Relaxed structures: ZrSnS4

In ZrSnS4, a fraction x of the Zr atoms was replaced by Hf. Every composition used one cell of 12 atoms with 2 of these sites, and the atoms and the lattice relaxed.

HfZrSn2S8 (C2/m), relaxed in r2SCAN+D3(BJ):
{"group": "C2/m", "cell": {"a": 11.831, "b": 7.289, "c": 8.606, "beta": 132.03}, "sites": [["Hf", "2a", 0, 0, 0], ["S", "4i", 0.2103, 0, 0.6662], ["S", "4i", 0.2124, 0.5, 0.6692], ["S", "8j", 0.0402, 0.248, 0.8341], ["Sn", "4f", 0.25, 0.25, 0.5], ["Zr", "2b", 0, 0.5, 0]]}

HfZrSn2S8 (C2/m), relaxed in rVV10:
{"group": "C2/m", "cell": {"a": 11.661, "b": 7.398, "c": 8.604, "beta": 130.76}, "sites": [["Hf", "2a", 0, 0, 0], ["S", "4i", 0.2091, 0, 0.6712], ["S", "4i", 0.211, 0.5, 0.674], ["S", "8j", 0.0445, 0.2483, 0.836], ["Sn", "4f", 0.25, 0.25, 0.5], ["Zr", "2b", 0, 0.5, 0]]}

HfZrSn2S8 (C2/m), relaxed in HSE06+D3(BJ):
{"group": "C2/m", "cell": {"a": 11.434, "b": 7.215, "c": 8.417, "beta": 131.37}, "sites": [["Hf", "2a", 0, 0, 0], ["S", "4i", 0.2063, 0, 0.6659], ["S", "4i", 0.2078, 0.5, 0.6679], ["S", "8j", 0.0448, 0.2487, 0.8338], ["Sn", "4f", 0.25, 0.25, 0.5], ["Zr", "2b", 0, 0.5, 0]]}

HfSnS4 (P2/m), relaxed in HSE06+D3(BJ):
{"group": "P2/m", "cell": {"a": 5.727, "b": 3.602, "c": 6.307, "beta": 91.26}, "sites": [["Hf", "1a", 0, 0, 0], ["S", "2m", 0.2523, 0, 0.6676], ["S", "2n", 0.2549, 0.5, 0.1654], ["Sn", "1f", 0, 0.5, 0.5]]}
